Relaxed structures: CdPbAsCl

Hydrostatic pressure was applied to CdPbAsCl. The atoms and the lattice relaxed at each pressure.

CdPbAsCl (P3m1), unstable to distortion according to a learned potential, relaxed in vdW-DF-cx (SIESTA):
{"group": "P3m1", "cell": {"a": 3.547, "c": 19.705}, "sites": [["As", "1a", 0, 0, 0.2105], ["As", "1c", "2/3", "1/3", 0.2863], ["Cd", "1a", 0, 0, 0.4134], ["Cd", "1b", "1/3", "2/3", 0.0873], ["Cl", "1a", 0, 0, 0.8238], ["Cl", "1c", "2/3", "1/3", 0.6775], ["Pb", "1a", 0, 0, 0.5753], ["Pb", "1b", "1/3", "2/3", 0.9259]]}

CdPbAsCl (P3m1), at 1.5 GPa, relaxed in rev-vdW-DF2 (VASP):
{"group": "P3m1", "cell": {"a": 3.515, "c": 19.49}, "sites": [["As", "1a", 0, 0, 0.2106], ["As", "1c", "2/3", "1/3", 0.2863], ["Cd", "1a", 0, 0, 0.415], ["Cd", "1b", "1/3", "2/3", 0.0856], ["Cl", "1a", 0, 0, 0.8208], ["Cl", "1c", "2/3", "1/3", 0.6805], ["Pb", "1a", 0, 0, 0.5777], ["Pb", "1b", "1/3", "2/3", 0.9235]]}

CdPbAsCl (P3m1), at 1.5 GPa, relaxed in vdW-DF-cx (SIESTA):
{"group": "P3m1", "cell": {"a": 3.498, "c": 19.337}, "sites": [["As", "1a", 0, 0, 0.2097], ["As", "1c", "2/3", "1/3", 0.2877], ["Cd", "1a", 0, 0, 0.4138], ["Cd", "1b", "1/3", "2/3", 0.0867], ["Cl", "1a", 0, 0, 0.8204], ["Cl", "1c", "2/3", "1/3", 0.6808], ["Pb", "1a", 0, 0, 0.5762], ["Pb", "1b", "1/3", "2/3", 0.9248]]}

CdPbAsCl (P3m1), at 3 GPa, relaxed in rev-vdW-DF2 (VASP):
{"group": "P3m1", "cell": {"a": 3.468, "c": 19.213}, "sites": [["As", "1a", 0, 0, 0.2099], ["As", "1c", "2/3", "1/3", 0.2873], ["Cd", "1a", 0, 0, 0.415], ["Cd", "1b", "1/3", "2/3", 0.0856], ["Cl", "1a", 0, 0, 0.8192], ["Cl", "1c", "2/3", "1/3", 0.682], ["Pb", "1a", 0, 0, 0.5774], ["Pb", "1b", "1/3", "2/3", 0.9237]]}

CdPbAsCl (P3m1), at 4.5 GPa, relaxed in rev-vdW-DF2 (VASP):
{"group": "P3m1", "cell": {"a": 3.429, "c": 19.006}, "sites": [["As", "1a", 0, 0, 0.2093], ["As", "1c", "2/3", "1/3", 0.2882], ["Cd", "1a", 0, 0, 0.415], ["Cd", "1b", "1/3", "2/3", 0.0856], ["Cl", "1a", 0, 0, 0.818], ["Cl", "1c", "2/3", "1/3", 0.683], ["Pb", "1a", 0, 0, 0.5771], ["Pb", "1b", "1/3", "2/3", 0.9239]]}

CdPbAsCl (P3m1), at 4.5 GPa, relaxed in vdW-DF-cx (SIESTA):
{"group": "P3m1", "cell": {"a": 3.419, "c": 18.904}, "sites": [["As", "1a", 0, 0, 0.2085], ["As", "1c", "2/3", "1/3", 0.2895], ["Cd", "1a", 0, 0, 0.4143], ["Cd", "1b", "1/3", "2/3", 0.0862], ["Cl", "1a", 0, 0, 0.8174], ["Cl", "1c", "2/3", "1/3", 0.6835], ["Pb", "1a", 0, 0, 0.576], ["Pb", "1b", "1/3", "2/3", 0.9247]]}
